Relaxed structures: SiC

Biaxial strain was applied to SiC in the (10-10) plane. Positive strain is tensile. The atoms and the rest of the lattice relaxed, so that the only stress is the imposed one.

SiC (P63mc), -0.8% biaxial strain in the (10-10) plane, relaxed in PBEsol (GPAW):
{"group": "Cmc2_1", "cell": {"a": 3.057, "b": 5.352, "c": 5.017}, "sites": [["C", "4a", 0, 0.3343, 0.1243], ["Si", "4a", 0, 0.3334, 0.5007]]}

SiC (P63mc), +0.8% biaxial strain in the (10-10) plane, relaxed in PBEsol (GPAW):
{"group": "Cmc2_1", "cell": {"a": 3.106, "b": 5.323, "c": 5.098}, "sites": [["C", "4a", 0, 0.3324, 0.3751], ["Si", "4a", 0, 0.3332, 0.9999]]}

SiC (P63mc), +1.6% biaxial strain in the (10-10) plane, relaxed in PBEsol (GPAW):
{"group": "Cmc2_1", "cell": {"a": 3.131, "b": 5.309, "c": 5.138}, "sites": [["C", "4a", 0, 0.3316, 0.3749], ["Si", "4a", 0, 0.3331, 0.0001]]}

SiC (P63mc), +1.6% biaxial strain in the (10-10) plane, other dimensions held, relaxed in PBEsol (GPAW):
{"group": "Cmc2_1", "cell": {"a": 3.131, "b": 5.337, "c": 5.138}, "sites": [["C", "4a", 0, 0.332, 0.375], ["Si", "4a", 0, 0.3332, 0]]}
